Relaxed structures: K2CaSn2S4

One point defect at a time was put into K2CaSn2S4: S vacancy (5-fold site); Ca interstitial. The perfect cell has 27 atoms. Its lattice was held, and the atoms relaxed.

K2CaSn2S4 (C2/m), relaxed in r2SCAN (our DFT code):
{"group": "C2/m", "cell": {"a": 16.269, "b": 4.064, "c": 10.395, "beta": 126.0}, "sites": [["Ca", "2a", 0, 0, 0], ["K", "4i", 0.1204, 0, 0.7904], ["S", "4i", 0.0271, 0.5, 0.212], ["S", "4i", 0.2153, 0, 0.1794], ["Sn", "4i", 0.2131, 0.5, 0.3474]]}

K2CaSn2S4 (C2/m), relaxed in LDA (CP2K):
{"group": "C2/m", "cell": {"a": 15.906, "b": 3.994, "c": 9.949, "beta": 125.7}, "sites": [["Ca", "2a", 0, 0, 0], ["K", "4i", 0.1205, 0, 0.7854], ["S", "4i", 0.0256, 0.5, 0.2164], ["S", "4i", 0.215, 0, 0.1773], ["Sn", "4i", 0.213, 0.5, 0.3527]]}

A neutral Ca interstitial in K2CaSn2S4 (C2/m), 27-atom cell, relaxed in HSE06 (our DFT code):
28
Lattice="8.1238 -6.0925 -0.0952 8.1238 6.0925 -0.0952 -6.2382 0 8.688" pbc="T T T"
Ca 8.181 -2.031 -0.069
Ca 8.358 2.065 0.098
Ca 0.235 -0.034 0.193
K 4.26 -2.031 0.861
S 10.55 -2.031 1.526
K 13.022 0.062 1.498
K 4.898 1.969 1.594
S 7.303 4.062 1.841
S 7.286 -3.945 1.864
S 7.286 -0.117 1.864
S 10.505 1.962 1.875
S 2.381 0.069 1.97
Sn 9.502 -0.187 3.091
Sn 1.324 -2.031 3.248
Sn 1.378 2.218 3.186
Sn 6.679 -2.031 3.494
Sn 8.841 1.964 5.661
Sn 0.717 0.067 5.757
Ca 8.958 -2.031 5.911
K 5.19 1.938 6.176
K -2.934 0.092 6.271
K 5.219 -2.031 6.837
S 2.871 -4.084 6.995
S -0.365 -2.031 6.958
S 2.871 0.022 6.995
S 7.737 0.126 7.148
S -0.387 1.905 7.243
S 3.227 4.062 7.193

A neutral Ca interstitial in K2CaSn2S4 (C2/m), 27-atom cell, relaxed in PBEsol (our DFT code):
28
Lattice="8.0739 -6.0466 0.0157 8.0739 6.0466 0.0157 -6.0852 0 8.277" pbc="T T T"
Ca 0.208 -0.019 0.172
Ca 8.282 2.035 0.188
K 4.377 -2.016 1.031
S 10.497 -2.016 1.516
K 12.949 0.031 1.72
K 4.875 1.984 1.705
S 2.407 0.082 1.821
S 10.481 1.934 1.837
S 7.208 -3.93 1.883
S 7.208 -0.101 1.883
S 7.253 4.031 1.908
Sn 1.375 -2.016 3.117
Sn 9.454 -0.185 3.09
Sn 1.381 2.2 3.074
Sn 6.713 -2.016 3.541
Sn 0.797 0.072 5.471
Sn 8.871 1.944 5.487
Ca 8.986 -2.016 5.825
K -2.768 0.08 6.113
K 5.306 1.935 6.129
S 2.963 -4.055 6.682
S -0.287 -2.016 6.682
K 5.287 -2.016 6.69
S 2.963 0.024 6.682
S 3.29 4.031 6.914
S 7.768 0.121 7.001
S -0.306 1.894 6.985
Ca 2.026 -2.016 8.268

A neutral Ca interstitial in K2CaSn2S4 (C2/m), 27-atom cell, relaxed in r2SCAN (our DFT code):
28
Lattice="8.1345 -6.0961 0.0179 8.1345 6.0961 0.0179 -6.1289 0 8.3966" pbc="T T T"
Ca 0.205 -0.025 0.166
Ca 8.339 2.057 0.184
K 4.402 -2.032 1.039
S 10.58 -2.032 1.55
K 4.921 1.992 1.739
K 13.056 0.04 1.757
S 2.411 0.088 1.843
S 7.293 -3.952 1.923
S 7.293 -0.112 1.923
S 10.545 1.944 1.861
S 7.326 4.064 1.955
Sn 9.541 -0.18 3.125
Sn 1.406 2.212 3.107
Sn 1.385 -2.032 3.159
Sn 6.752 -2.032 3.577
Sn 0.789 0.072 5.579
Sn 8.923 1.96 5.597
Ca 9.048 -2.032 5.891
K -2.792 0.082 6.187
K 5.343 1.95 6.205
S 2.965 -4.088 6.771
S -0.28 -2.032 6.794
K 5.335 -2.032 6.795
S 2.965 0.024 6.771
S 3.302 4.064 7.01
S 7.833 0.125 7.115
S -0.301 1.907 7.097
Ca 2.056 -2.032 8.389

A neutral Ca interstitial in K2CaSn2S4 (C2/m), 27-atom cell, relaxed in LDA (CP2K):
28
Lattice="7.9525 -5.9907 0.0994 7.9525 5.9907 0.0994 -5.9065 0 8.0064" pbc="T T T"
Ca 0.178 -0.011 0.145
Ca 8.13 2.008 0.244
K 4.384 -1.997 1.141
S 10.361 -1.997 1.558
S 2.401 0.097 1.707
S 10.353 1.9 1.807
K 4.817 1.98 1.803
S 7.092 -3.899 1.916
S 7.092 -0.094 1.916
K 12.77 0.017 1.903
S 7.149 3.994 1.968
Sn 1.389 -1.997 3.038
Sn 1.376 2.152 2.998
Sn 9.329 -0.155 3.097
Sn 6.63 -1.997 3.574
Sn 0.843 0.068 5.308
Sn 8.795 1.929 5.407
Ca 8.919 -1.997 5.732
K -2.624 0.073 6.023
K 5.329 1.923 6.122
S 3 -4.017 6.476
S -0.222 -1.997 6.528
S 3 0.023 6.476
K 5.299 -1.997 6.601
S 3.315 3.994 6.734
S -0.242 1.877 6.823
S 7.711 0.12 6.923
Ca 2.087 -1.997 8.059
